Relaxed structures: TlPbI3

In TlPbI3, every Tl atom was replaced by Ag, In or Cs. Each began in the structure of TlPbI3, and the atoms and the lattice relaxed within its symmetry.

TlPbI3 (Cmcm), relaxed in LAK (VASP):
{"group": "Cmcm", "cell": {"a": 4.752, "b": 15.534, "c": 12.117}, "sites": [["I", "4c", 0, 0.0797, 0.75], ["I", "8f", 0, 0.3587, 0.557], ["Pb", "4a", 0, 0, 0], ["Tl", "4c", 0, 0.2508, 0.25]]}

TlPbI3 (Cmcm), relaxed in AM05 (SIESTA):
{"group": "Cmcm", "cell": {"a": 4.59, "b": 15.064, "c": 11.727}, "sites": [["I", "4c", 0, 0.0849, 0.25], ["I", "8f", 0, 0.3545, 0.0529], ["Pb", "4a", 0, 0, 0], ["Tl", "4c", 0, 0.2475, 0.75]]}

AgPbI3 (Cmcm), unstable to distortion according to a learned potential, relaxed in PBEsol (VASP):
{"group": "Cmcm", "cell": {"a": 4.214, "b": 14.234, "c": 11.53}, "sites": [["Ag", "4c", 0, 0.2436, 0.25], ["I", "4c", 0, 0.1112, 0.75], ["I", "8f", 0, 0.3491, 0.5836], ["Pb", "4a", 0, 0, 0]]}

AgPbI3 (Cmcm), unstable to distortion according to a learned potential, relaxed in LAK (VASP):
{"group": "Cmcm", "cell": {"a": 4.448, "b": 14.787, "c": 11.982}, "sites": [["Ag", "4c", 0, 0.2513, 0.25], ["I", "4c", 0, 0.1073, 0.75], ["I", "8f", 0, 0.3536, 0.5806], ["Pb", "4a", 0, 0, 0]]}

AgPbI3 (Cmcm), unstable to distortion according to a learned potential, relaxed in AM05 (SIESTA):
{"group": "Cmcm", "cell": {"a": 4.246, "b": 14.408, "c": 11.422}, "sites": [["Ag", "4c", 0, 0.2428, 0.25], ["I", "4c", 0, 0.1135, 0.75], ["I", "8f", 0, 0.348, 0.5806], ["Pb", "4a", 0, 0, 0]]}

InPbI3 (Cmcm), relaxed in r2SCAN (VASP):
{"group": "Cmcm", "cell": {"a": 4.659, "b": 15.127, "c": 11.875}, "sites": [["I", "4c", 0, 0.0841, 0.75], ["I", "8f", 0, 0.3581, 0.5599], ["In", "4c", 0, 0.2496, 0.25], ["Pb", "4a", 0, 0, 0]]}

InPbI3 (Cmcm), relaxed in PBEsol (VASP):
{"group": "Cmcm", "cell": {"a": 4.567, "b": 14.77, "c": 11.606}, "sites": [["I", "4c", 0, 0.0873, 0.25], ["I", "8f", 0, 0.3551, 0.0604], ["In", "4c", 0, 0.2454, 0.75], ["Pb", "4a", 0, 0, 0]]}

InPbI3 (Cmcm), relaxed in LAK (VASP):
{"group": "Cmcm", "cell": {"a": 4.767, "b": 15.472, "c": 12.177}, "sites": [["I", "4c", 0, 0.0798, 0.75], ["I", "8f", 0, 0.3591, 0.5564], ["In", "4c", 0, 0.2558, 0.25], ["Pb", "4a", 0, 0, 0]]}

InPbI3 (Cmcm), relaxed in AM05 (SIESTA):
{"group": "Cmcm", "cell": {"a": 4.588, "b": 14.96, "c": 11.662}, "sites": [["I", "4c", 0, 0.0881, 0.25], ["I", "8f", 0, 0.3542, 0.0558], ["In", "4c", 0, 0.2465, 0.75], ["Pb", "4a", 0, 0, 0]]}

CsPbI3 (Cmcm), relaxed in LAK (VASP):
{"group": "Cmcm", "cell": {"a": 4.842, "b": 15.89, "c": 12.518}, "sites": [["Cs", "4c", 0, 0.2502, 0.25], ["I", "4c", 0, 0.0588, 0.75], ["I", "8f", 0, 0.3611, 0.5443], ["Pb", "4a", 0, 0, 0]]}

CsPbI3 (Cmcm), relaxed in AM05 (SIESTA):
{"group": "Cmcm", "cell": {"a": 4.737, "b": 15.307, "c": 12.389}, "sites": [["Cs", "4c", 0, 0.2498, 0.75], ["I", "4c", 0, 0.0551, 0.25], ["I", "8f", 0, 0.3584, 0.0377], ["Pb", "4a", 0, 0, 0]]}

CsPbI3 (Cmcm), held on the lattice of TlPbI3, relaxed in r2SCAN (VASP):
{"group": "Cmcm", "cell": {"a": 4.661, "b": 15.232, "c": 11.902}, "sites": [["Cs", "4c", 0, 0.2472, 0.75], ["I", "4c", 0, 0.0602, 0.25], ["I", "8f", 0, 0.3589, 0.0433], ["Pb", "4a", 0, 0, 0]]}

CsPbI3 (Cmcm), held on the lattice of TlPbI3, relaxed in PBEsol (VASP):
{"group": "Cmcm", "cell": {"a": 4.57, "b": 14.877, "c": 11.666}, "sites": [["Cs", "4c", 0, 0.2446, 0.25], ["I", "4c", 0, 0.0633, 0.75], ["I", "8f", 0, 0.3561, 0.5411], ["Pb", "4a", 0, 0, 0]]}

CsPbI3 (Cmcm), held on the lattice of TlPbI3, relaxed in LAK (VASP):
{"group": "Cmcm", "cell": {"a": 4.752, "b": 15.534, "c": 12.118}, "sites": [["Cs", "4c", 0, 0.2484, 0.75], ["I", "4c", 0, 0.062, 0.25], ["I", "8f", 0, 0.3589, 0.0455], ["Pb", "4a", 0, 0, 0]]}

CsPbI3 (Cmcm), held on the lattice of TlPbI3, relaxed in AM05 (SIESTA):
{"group": "Cmcm", "cell": {"a": 4.589, "b": 15.066, "c": 11.727}, "sites": [["Cs", "4c", 0, 0.2439, 0.75], ["I", "4c", 0, 0.0659, 0.25], ["I", "8f", 0, 0.3556, 0.0388], ["Pb", "4a", 0, 0, 0]]}
